Relaxed structures: InGaAs2

In InGaAs2, a fraction x of the As atoms was replaced by P. Every composition used one cell of 8 atoms with 4 of these sites, and the atoms and the lattice relaxed.

In2Ga2As3P (Fmm2), relaxed in PBEsol (VASP):
{"group": "Fmm2", "cell": {"a": 8.195, "b": 8.222, "c": 11.697}, "sites": [["As", "4a", 0, 0, 0.1348], ["As", "8b", 0.25, 0.25, 0.3648], ["Ga", "8d", 0.2434, 0, 0.748], ["In", "8c", 0, 0.2442, 0.5023], ["P", "4a", 0, 0, 0.6351]]}

InGaAsP (I212121), relaxed in PBEsol (VASP):
{"group": "I2_12_12_1", "cell": {"a": 5.748, "b": 5.752, "c": 11.584}, "sites": [["As", "4c", 0, 0.25, 0.3851], ["Ga", "4b", 0.25, 0.0128, 0], ["In", "4a", 0.2385, 0.5, 0.75], ["P", "4c", 0, 0.25, 0.8854]]}

In2Ga2AsP3 (Fmm2), relaxed in PBEsol (VASP):
{"group": "Fmm2", "cell": {"a": 8.039, "b": 8.066, "c": 11.483}, "sites": [["As", "4a", 0, 0, 0.3646], ["Ga", "8c", 0, 0.2437, 0.748], ["In", "8d", 0.2443, 0, 0.0023], ["P", "4a", 0, 0, 0.8642], ["P", "8b", 0.25, 0.25, 0.1353]]}
